Triclinic SnGeSb2Te5 from first principles

This crystal was derived from SnGeSb2Te5 (Cm; itself made from Ge2Sb2Te5 by substitution) by rearranging the Ge and Sb atoms into a pattern of space group P1.

Structure relaxed by PBEsol in the program GPAW. Relaxed separately: the machine-learned potential SevenNet-l3i5.

Computing times, on virtual CPUs of a shared server
Method | k-points | One run
PBEsol (GPAW) | 3×3×2 | 5.4 min on 8 CPUs
r2SCAN (VASP) | 3×3×2 | not given
PBE0 (VASP) | 2×2×1 | not given
SevenNet-l3i5 | n/a | under 1 s on 1 CPU
One run is the wall time to compute the 18-atom cell from scratch, at fixed geometry with those k-points, plus any analysis of its bands, orbitals and charges, which differs between methods.

The crystal is triclinic (P1). Its primitive cell in extended XYZ format, in Å:
18
Lattice="6.7639 -3.004 0.0282 0.0463 3.026 6.7629 -6.7761 -6.1163 6.7537" pbc="T T T"
Ge -4.136 -6.054 7.952
Ge 1.532 -2.963 3.939
Sb 2.726 -2.943 8.011
Sb 5.616 -2.963 2.78
Sb -1.189 -3.001 9.513
Sb -5.265 -3.031 10.677
Sn -0.141 -6.058 6.903
Sn -0.074 0.011 6.844
Te 1.453 -0.087 4.037
Te 1.367 -6.052 4.094
Te 3.963 -3.192 5.375
Te -2.765 -3.175 12.225
Te 0.026 -0.007 0.026
Te -0.021 -3.054 6.763
Te -4.026 -3.17 8.053
Te 2.693 -3.002 1.416
Te -1.467 -6.094 9.611
Te -1.407 -3.039 2.854

Sn has 6 Te at 3.01 to 3.20 Å; Ge has 6 Te at 2.78 to 3.22 Å; Sb has 6 Te at 2.90 to 3.23 Å.

Method | Formation energy (eV/atom) | Volume per atom (Å³) | Bulk modulus (GPa)
PBEsol | −0.105 | 30.95 | n/a
SevenNet-l3i5 | −0.127 | 33.44 | 21

It has no band gap in PBEsol.

A sample of this composition has been made, with a cell that fits P-3m1 (Welzmiller et al., 2014).

At 0 K, SevenNet-l3i5 finds no imaginary vibration in a supercell of 72 atoms.